Relaxed structures: Tl2Cu2SnS4

Biaxial strain was applied to Tl2Cu2SnS4 in the (100) plane. Positive strain is tensile. The atoms and the rest of the lattice relaxed, so that the only stress is the imposed one.

Tl2Cu2SnS4 (Ibam), relaxed in PBEsol (VASP):
{"group": "Ibam", "cell": {"a": 5.212, "b": 11.313, "c": 13.361}, "sites": [["Cu", "8g", 0, 0.2288, 0.25], ["S", "16k", 0.2375, 0.3681, 0.1416], ["Sn", "4b", 0, 0.5, 0.25], ["Tl", "8j", 0.2397, 0.1216, 0]]}

Tl2Cu2SnS4 (Ibam), -1.2% biaxial strain in the (100) plane, relaxed in PBEsol (VASP):
{"group": "Ibam", "cell": {"a": 5.288, "b": 11.177, "c": 13.201}, "sites": [["Cu", "8g", 0, 0.2275, 0.25], ["S", "16k", 0.2373, 0.3678, 0.1405], ["Sn", "4b", 0, 0.5, 0.25], ["Tl", "8j", 0.2378, 0.1211, 0]]}

Tl2Cu2SnS4 (Ibam), +1.2% biaxial strain in the (100) plane, relaxed in PBEsol (VASP):
{"group": "Ibam", "cell": {"a": 5.142, "b": 11.448, "c": 13.521}, "sites": [["Cu", "8g", 0, 0.2302, 0.25], ["S", "16k", 0.2376, 0.3683, 0.1428], ["Sn", "4b", 0, 0.5, 0.25], ["Tl", "8j", 0.2415, 0.1221, 0]]}

Tl2Cu2SnS4 (Ibam), +2.4% biaxial strain in the (100) plane, relaxed in PBEsol (VASP):
{"group": "Ibam", "cell": {"a": 5.073, "b": 11.584, "c": 13.682}, "sites": [["Cu", "8g", 0, 0.2312, 0.25], ["S", "16k", 0.2374, 0.3683, 0.144], ["Sn", "4b", 0, 0.5, 0.25], ["Tl", "8j", 0.2432, 0.1223, 0]]}

Tl2Cu2SnS4 (Ibam), +2.4% biaxial strain in the (100) plane, other dimensions held, relaxed in PBEsol (VASP):
{"group": "Ibam", "cell": {"a": 5.212, "b": 11.584, "c": 13.682}, "sites": [["Cu", "8g", 0, 0.2297, 0.25], ["S", "16k", 0.2343, 0.3675, 0.1451], ["Sn", "4b", 0, 0.5, 0.25], ["Tl", "8j", 0.241, 0.1213, 0]]}
